Crystal record: SnZn2HgS4 (P-42m)

SnZn2HgS4 was derived from MgHg3S4 (P-43m) by replacing Mg by Sn, then replacing 66.7% of the Hg by Zn in an ordered pattern.

Method
Structure relaxed by r2SCAN in our DFT code. Relaxed separately: the hybrid HSE06 (our DFT code), PBEsol (our DFT code) and the hybrid HISS+SOC (our DFT code).

Computing times, on virtual CPUs of a shared AMD EPYC server
Method | k-points | One run
r2SCAN (our DFT code) | 6×6×6 | 68 s on 1 CPU
r2SCAN (GPAW) | 6×6×6 | not given
PBEsol (our DFT code) | 6×6×6 | 47 s on 1 CPU
r2SCAN+SOC (our DFT code) | 6×6×6 | 91 s on 2 CPUs
r2SCAN+rVV10 (VASP) | 6×6×6 | not given
HSE06 (our DFT code) | 6×6×6 | 70 s on 6 CPUs
HISS+SOC (our DFT code) | 6×6×6 | 4.1 min on 16 CPUs
One run is the wall time to compute the 8-atom cell from scratch, at fixed geometry with those k-points, plus any analysis of its bands, orbitals and charges, which differs between methods.

A machine-learned potential finds that this structure, once disturbed, distorts and gains at least 12 meV per atom. The formation energy's elemental references include the S8 molecule. HISS is a doubly range-separated hybrid on PBE, with exact exchange only at middle range. The density of states is a broadened average over interpolated bands, and can be 20% or more from the value at the Fermi level itself.

Structure
The crystal is tetragonal (P-42m). Its primitive cell in JSON:
{"lattice_angstrom": [[-5.6413, 0.0, 0.0], [0.0, -5.6413, 0.0], [0.0, 0.0, 6.0757]], "species": ["Sn", "S", "S", "S", "S", "Zn", "Zn", "Hg"], "fractional": [[0.0, 0.0, 0.0], [0.2616, 0.2616, 0.2917], [0.2616, 0.7384, 0.7083], [0.7384, 0.7384, 0.2917], [0.7384, 0.2616, 0.7083], [0.0, 0.5, 0.5], [0.5, 0.0, 0.5], [0.5, 0.5, 0.0]]}

Stability
At 0 K, PBEsol finds it unstable against strain.

Properties
Band gap (eV): r2SCAN gives 0.08, HSE06 gives 0.62, PBEsol gives 0.00, HISS+SOC gives 0.85
Formation energy (eV/atom): r2SCAN gives −0.513, HSE06 gives −0.496, PBEsol gives −0.432
Volume per atom (Å³): r2SCAN gives 24.17, HSE06 gives 24.48, PBEsol gives 23.62, HISS+SOC gives 23.95
Density of states within 0.4 eV of E_F (states/eV per atom): PBEsol gives 0.10